Relaxed structures: ScTe

Biaxial strain was applied to ScTe in the (10-10) plane. Positive strain is tensile. The atoms and the rest of the lattice relaxed, so that the only stress is the imposed one.

ScTe (P63/mmc), relaxed in WC (Quantum ESPRESSO):
{"group": "P6_3/mmc", "cell": {"a": 4.063, "c": 13.639}, "sites": [["Sc", "4f", "1/3", "2/3", 0.6191], ["Te", "2a", 0, 0, 0], ["Te", "2c", "1/3", "2/3", 0.25]]}

ScTe (P63/mmc), relaxed in SCAN+rVV10 (VASP):
{"group": "P6_3/mmc", "cell": {"a": 4.116, "c": 13.723}, "sites": [["Sc", "4f", "1/3", "2/3", 0.6198], ["Te", "2a", 0, 0, 0], ["Te", "2c", "1/3", "2/3", 0.25]]}

ScTe (P63/mmc), relaxed in HISS (our DFT code):
{"group": "P6_3/mmc", "cell": {"a": 4.097, "c": 13.727}, "sites": [["Sc", "4f", "1/3", "2/3", 0.6204], ["Te", "2a", 0, 0, 0], ["Te", "2c", "1/3", "2/3", 0.25]]}

ScTe (P63/mmc), -0.75% biaxial strain in the (10-10) plane, relaxed in r2SCAN (our DFT code):
{"group": "Cmcm", "cell": {"a": 4.1, "b": 7.213, "c": 13.646}, "sites": [["Sc", "8f", 0, 0.3314, 0.1194], ["Te", "4a", 0, 0, 0], ["Te", "4c", 0, 0.3366, 0.75]]}

ScTe (P63/mmc), -0.75% biaxial strain in the (10-10) plane, relaxed in PBEsol (GPAW):
{"group": "Cmcm", "cell": {"a": 4.024, "b": 7.085, "c": 13.524}, "sites": [["Sc", "8f", 0, 0.3311, 0.1188], ["Te", "4a", 0, 0, 0], ["Te", "4c", 0, 0.3372, 0.75]]}

ScTe (P63/mmc), -0.75% biaxial strain in the (10-10) plane, relaxed in SCAN+rVV10 (VASP):
{"group": "Cmcm", "cell": {"a": 4.086, "b": 7.191, "c": 13.616}, "sites": [["Sc", "8f", 0, 0.3316, 0.1197], ["Te", "4a", 0, 0, 0], ["Te", "4c", 0, 0.3367, 0.75]]}

ScTe (P63/mmc), -0.75% biaxial strain in the (10-10) plane, relaxed in HSE06 (our DFT code):
{"group": "Cmcm", "cell": {"a": 4.066, "b": 7.158, "c": 13.642}, "sites": [["Sc", "8f", 0, 0.3311, 0.1184], ["Te", "4a", 0, 0, 0], ["Te", "4c", 0, 0.3369, 0.75]]}

ScTe (P63/mmc), -0.75% biaxial strain in the (10-10) plane, relaxed in HISS (our DFT code):
{"group": "Cmcm", "cell": {"a": 4.066, "b": 7.152, "c": 13.624}, "sites": [["Sc", "8f", 0, 0.3313, 0.1196], ["Te", "4a", 0, 0, 0], ["Te", "4c", 0, 0.3365, 0.75]]}

ScTe (P63/mmc), -0.75% biaxial strain in the (10-10) plane, relaxed in optB88-vdW (CP2K):
{"group": "Cmcm", "cell": {"a": 4.111, "b": 7.231, "c": 13.643}, "sites": [["Sc", "8f", 0, 0.3316, 0.1197], ["Te", "4a", 0, 0, 0], ["Te", "4c", 0, 0.3365, 0.75]]}

ScTe (P63/mmc), +0.75% biaxial strain in the (10-10) plane, relaxed in r2SCAN (our DFT code):
{"group": "Cmcm", "cell": {"a": 4.162, "b": 7.101, "c": 13.852}, "sites": [["Sc", "8f", 0, 0.3352, 0.1199], ["Te", "4a", 0, 0, 0], ["Te", "4c", 0, 0.3303, 0.75]]}

ScTe (P63/mmc), +0.75% biaxial strain in the (10-10) plane, relaxed in PBEsol (GPAW):
{"group": "Cmcm", "cell": {"a": 4.085, "b": 6.964, "c": 13.728}, "sites": [["Sc", "8f", 0, 0.3354, 0.1192], ["Te", "4a", 0, 0, 0], ["Te", "4c", 0, 0.3297, 0.75]]}

ScTe (P63/mmc), +0.75% biaxial strain in the (10-10) plane, relaxed in SCAN+rVV10 (VASP):
{"group": "Cmcm", "cell": {"a": 4.148, "b": 7.07, "c": 13.822}, "sites": [["Sc", "8f", 0, 0.3351, 0.1199], ["Te", "4a", 0, 0, 0], ["Te", "4c", 0, 0.33, 0.75]]}

ScTe (P63/mmc), +0.75% biaxial strain in the (10-10) plane, relaxed in HSE06 (our DFT code):
{"group": "Cmcm", "cell": {"a": 4.127, "b": 7.041, "c": 13.849}, "sites": [["Sc", "8f", 0, 0.3353, 0.119], ["Te", "4a", 0, 0, 0], ["Te", "4c", 0, 0.3301, 0.75]]}

ScTe (P63/mmc), +0.75% biaxial strain in the (10-10) plane, relaxed in HISS (our DFT code):
{"group": "Cmcm", "cell": {"a": 4.128, "b": 7.046, "c": 13.83}, "sites": [["Sc", "8f", 0, 0.3352, 0.1207], ["Te", "4a", 0, 0, 0], ["Te", "4c", 0, 0.3303, 0.75]]}

ScTe (P63/mmc), +0.75% biaxial strain in the (10-10) plane, relaxed in optB88-vdW (CP2K):
{"group": "Cmcm", "cell": {"a": 4.173, "b": 7.118, "c": 13.849}, "sites": [["Sc", "8f", 0, 0.3352, 0.1198], ["Te", "4a", 0, 0, 0], ["Te", "4c", 0, 0.3301, 0.75]]}

ScTe (P63/mmc), +1.5% biaxial strain in the (10-10) plane, relaxed in r2SCAN (our DFT code):
{"group": "Cmcm", "cell": {"a": 4.193, "b": 7.051, "c": 13.955}, "sites": [["Sc", "8f", 0, 0.3368, 0.12], ["Te", "4a", 0, 0, 0], ["Te", "4c", 0, 0.3274, 0.75]]}

ScTe (P63/mmc), +1.5% biaxial strain in the (10-10) plane, relaxed in PBEsol (GPAW):
{"group": "Cmcm", "cell": {"a": 4.115, "b": 6.91, "c": 13.83}, "sites": [["Sc", "8f", 0, 0.3374, 0.1194], ["Te", "4a", 0, 0, 0], ["Te", "4c", 0, 0.3262, 0.75]]}

ScTe (P63/mmc), +1.5% biaxial strain in the (10-10) plane, relaxed in WC (Quantum ESPRESSO):
{"group": "Cmcm", "cell": {"a": 4.125, "b": 6.928, "c": 13.843}, "sites": [["Sc", "8f", 0, 0.3372, 0.1194], ["Te", "4a", 0, 0, 0], ["Te", "4c", 0, 0.3266, 0.75]]}

ScTe (P63/mmc), +1.5% biaxial strain in the (10-10) plane, relaxed in SCAN+rVV10 (VASP):
{"group": "Cmcm", "cell": {"a": 4.178, "b": 7.015, "c": 13.925}, "sites": [["Sc", "8f", 0, 0.3367, 0.12], ["Te", "4a", 0, 0, 0], ["Te", "4c", 0, 0.3271, 0.75]]}

ScTe (P63/mmc), +1.5% biaxial strain in the (10-10) plane, relaxed in HSE06 (our DFT code):
{"group": "Cmcm", "cell": {"a": 4.158, "b": 6.989, "c": 13.952}, "sites": [["Sc", "8f", 0, 0.3373, 0.1193], ["Te", "4a", 0, 0, 0], ["Te", "4c", 0, 0.3269, 0.75]]}

ScTe (P63/mmc), +1.5% biaxial strain in the (10-10) plane, relaxed in HISS (our DFT code):
{"group": "Cmcm", "cell": {"a": 4.159, "b": 6.997, "c": 13.933}, "sites": [["Sc", "8f", 0, 0.337, 0.1208], ["Te", "4a", 0, 0, 0], ["Te", "4c", 0, 0.3273, 0.75]]}

ScTe (P63/mmc), +1.5% biaxial strain in the (10-10) plane, relaxed in optB88-vdW (CP2K):
{"group": "Cmcm", "cell": {"a": 4.204, "b": 7.066, "c": 13.952}, "sites": [["Sc", "8f", 0, 0.337, 0.12], ["Te", "4a", 0, 0, 0], ["Te", "4c", 0, 0.3271, 0.75]]}

ScTe (P63/mmc), +1.5% biaxial strain in the (10-10) plane, other dimensions held, relaxed in r2SCAN (our DFT code):
{"group": "Cmcm", "cell": {"a": 4.193, "b": 7.155, "c": 13.955}, "sites": [["Sc", "8f", 0, 0.3351, 0.12], ["Te", "4a", 0, 0, 0], ["Te", "4c", 0, 0.3305, 0.75]]}

ScTe (P63/mmc), +1.5% biaxial strain in the (10-10) plane, other dimensions held, relaxed in PBEsol (GPAW):
{"group": "Cmcm", "cell": {"a": 4.115, "b": 7.022, "c": 13.83}, "sites": [["Sc", "8f", 0, 0.3353, 0.1193], ["Te", "4a", 0, 0, 0], ["Te", "4c", 0, 0.33, 0.75]]}

ScTe (P63/mmc), +1.5% biaxial strain in the (10-10) plane, other dimensions held, relaxed in SCAN+rVV10 (VASP):
{"group": "Cmcm", "cell": {"a": 4.178, "b": 7.13, "c": 13.925}, "sites": [["Sc", "8f", 0, 0.3359, 0.1202], ["Te", "4a", 0, 0, 0], ["Te", "4c", 0, 0.3296, 0.75]]}

ScTe (P63/mmc), +1.5% biaxial strain in the (10-10) plane, other dimensions held, relaxed in HSE06 (our DFT code):
{"group": "Cmcm", "cell": {"a": 4.158, "b": 7.096, "c": 13.952}, "sites": [["Sc", "8f", 0, 0.3353, 0.1192], ["Te", "4a", 0, 0, 0], ["Te", "4c", 0, 0.3303, 0.75]]}

ScTe (P63/mmc), +1.5% biaxial strain in the (10-10) plane, other dimensions held, relaxed in HISS (our DFT code):
{"group": "Cmcm", "cell": {"a": 4.159, "b": 7.097, "c": 13.933}, "sites": [["Sc", "8f", 0, 0.3352, 0.1216], ["Te", "4a", 0, 0, 0], ["Te", "4c", 0, 0.3304, 0.75]]}

ScTe (P63/mmc), +1.5% biaxial strain in the (10-10) plane, other dimensions held, relaxed in optB88-vdW (CP2K):
{"group": "Cmcm", "cell": {"a": 4.204, "b": 7.174, "c": 13.952}, "sites": [["Sc", "8f", 0, 0.3352, 0.12], ["Te", "4a", 0, 0, 0], ["Te", "4c", 0, 0.3303, 0.75]]}
